Relaxed structures: SrNiSi3

In SrNiSi3, one Si atom in 27 (5-fold site) was replaced by Al or Ge. All runs used one cell of 45 atoms, in which the atoms and the lattice relaxed.

SrNiSi3 (I4mm), relaxed in r2SCAN:
{"group": "I4mm", "cell": {"a": 4.172, "c": 9.779}, "sites": [["Ni", "2a", 0, 0, 0.6457], ["Si", "2a", 0, 0, 0.4036], ["Si", "4b", 0, 0.5, 0.2511], ["Sr", "2a", 0, 0, 0.9998]]}

SrNiSi3 (I4mm), relaxed in PBEsol:
{"group": "I4mm", "cell": {"a": 4.147, "c": 9.689}, "sites": [["Ni", "2a", 0, 0, 0.6453], ["Si", "2a", 0, 0, 0.4054], ["Si", "4b", 0, 0.5, 0.2508], ["Sr", "2a", 0, 0, 0.999]]}

SrNiSi3 (I4mm), relaxed in r2SCAN+SOC:
{"group": "I4mm", "cell": {"a": 4.171, "c": 9.781}, "sites": [["Ni", "2a", 0, 0, 0.6457], ["Si", "2a", 0, 0, 0.4036], ["Si", "4b", 0, 0.5, 0.2511], ["Sr", "2a", 0, 0, 0.9998]]}

Al substituting for Si (5-fold site) in SrNiSi3 (I4mm), 1 in 27, relaxed in r2SCAN:
{"group": "I4mm", "cell": {"a": 12.54, "c": 9.798}, "sites": [["Al", "2a", 0, 0, 0.6007], ["Ni", "2a", 0, 0, 0.3477], ["Ni", "8c", 0.1679, 0.1679, 0.8555], ["Ni", "8d", 0, 0.3342, 0.3529], ["Si", "4b", 0, 0.5, 0.2486], ["Si", "8c", 0.1663, 0.1663, 0.0969], ["Si", "8d", 0, 0.1664, 0.2485], ["Si", "8d", 0, 0.1774, 0.7512], ["Si", "8d", 0, 0.3341, 0.5946], ["Si", "16e", 0.1662, 0.3333, 0.7492], ["Sr", "2a", 0, 0, 0.9932], ["Sr", "8c", 0.1674, 0.1674, 0.4996], ["Sr", "8d", 0, 0.3339, 0.0023]]}

Al substituting for Si (5-fold site) in SrNiSi3 (I4mm), 1 in 27, relaxed in PBEsol:
{"group": "I4mm", "cell": {"a": 12.458, "c": 9.717}, "sites": [["Al", "2a", 0, 0, 0.5971], ["Ni", "2a", 0, 0, 0.3478], ["Ni", "8c", 0.1677, 0.1677, 0.8559], ["Ni", "8d", 0, 0.3341, 0.3535], ["Si", "4b", 0, 0.5, 0.2487], ["Si", "8c", 0.1664, 0.1664, 0.0951], ["Si", "8d", 0, 0.1667, 0.2489], ["Si", "8d", 0, 0.1754, 0.7519], ["Si", "8d", 0, 0.3337, 0.5931], ["Si", "16e", 0.1663, 0.3333, 0.7493], ["Sr", "2a", 0, 0, 0.9958], ["Sr", "8c", 0.1675, 0.1675, 0.5004], ["Sr", "8d", 0, 0.3339, 0.0027]]}

Al substituting for Si (5-fold site) in SrNiSi3 (I4mm), 1 in 27, relaxed in r2SCAN+SOC:
{"group": "I4mm", "cell": {"a": 12.537, "c": 9.803}, "sites": [["Al", "2a", 0, 0, 0.6006], ["Ni", "2a", 0, 0, 0.3476], ["Ni", "8c", 0.1679, 0.1679, 0.8556], ["Ni", "8d", 0, 0.3342, 0.353], ["Si", "4b", 0, 0.5, 0.2486], ["Si", "8c", 0.1664, 0.1664, 0.097], ["Si", "8d", 0, 0.1664, 0.2485], ["Si", "8d", 0, 0.1773, 0.7511], ["Si", "8d", 0, 0.3341, 0.5947], ["Si", "16e", 0.1661, 0.3333, 0.7491], ["Sr", "2a", 0, 0, 0.9933], ["Sr", "8c", 0.1674, 0.1674, 0.4995], ["Sr", "8d", 0, 0.3339, 0.0023]]}

Ge substituting for Si (5-fold site) in SrNiSi3 (I4mm), 1 in 27, relaxed in r2SCAN:
{"group": "I4mm", "cell": {"a": 12.533, "c": 9.796}, "sites": [["Ge", "2a", 0, 0, 0.5956], ["Ni", "2a", 0, 0, 0.3479], ["Ni", "8c", 0.1672, 0.1672, 0.8545], ["Ni", "8d", 0, 0.3334, 0.3541], ["Si", "4b", 0, 0.5, 0.2494], ["Si", "8c", 0.1666, 0.1666, 0.096], ["Si", "8d", 0, 0.1671, 0.2476], ["Si", "8d", 0, 0.1721, 0.7512], ["Si", "8d", 0, 0.3334, 0.5963], ["Si", "16e", 0.1665, 0.3332, 0.2492], ["Sr", "2a", 0, 0, 0.9973], ["Sr", "8c", 0.1667, 0.1667, 0.5002], ["Sr", "8d", 0, 0.334, 0.0015]]}

Ge substituting for Si (5-fold site) in SrNiSi3 (I4mm), 1 in 27, relaxed in PBEsol:
{"group": "I4mm", "cell": {"a": 12.456, "c": 9.708}, "sites": [["Ge", "2a", 0, 0, 0.5941], ["Ni", "2a", 0, 0, 0.3486], ["Ni", "8c", 0.1671, 0.1671, 0.8548], ["Ni", "8d", 0, 0.3334, 0.3546], ["Si", "4b", 0, 0.5, 0.2496], ["Si", "8c", 0.1667, 0.1667, 0.0943], ["Si", "8d", 0, 0.1672, 0.248], ["Si", "8d", 0, 0.1715, 0.7515], ["Si", "8d", 0, 0.3334, 0.5945], ["Si", "16e", 0.1665, 0.3333, 0.2494], ["Sr", "2a", 0, 0, 0.9987], ["Sr", "8c", 0.1668, 0.1668, 0.501], ["Sr", "8d", 0, 0.3339, 0.0021]]}

Ge substituting for Si (5-fold site) in SrNiSi3 (I4mm), 1 in 27, relaxed in r2SCAN+SOC:
{"group": "I4mm", "cell": {"a": 12.528, "c": 9.8}, "sites": [["Ge", "2a", 0, 0, 0.5955], ["Ni", "2a", 0, 0, 0.348], ["Ni", "8c", 0.1671, 0.1671, 0.8545], ["Ni", "8d", 0, 0.3334, 0.3541], ["Si", "4b", 0, 0.5, 0.2495], ["Si", "8c", 0.1667, 0.1667, 0.0959], ["Si", "8d", 0, 0.1671, 0.2476], ["Si", "8d", 0, 0.172, 0.7512], ["Si", "8d", 0, 0.3334, 0.5963], ["Si", "16e", 0.1665, 0.3332, 0.2492], ["Sr", "2a", 0, 0, 0.9973], ["Sr", "8c", 0.1667, 0.1667, 0.5001], ["Sr", "8d", 0, 0.334, 0.0014]]}
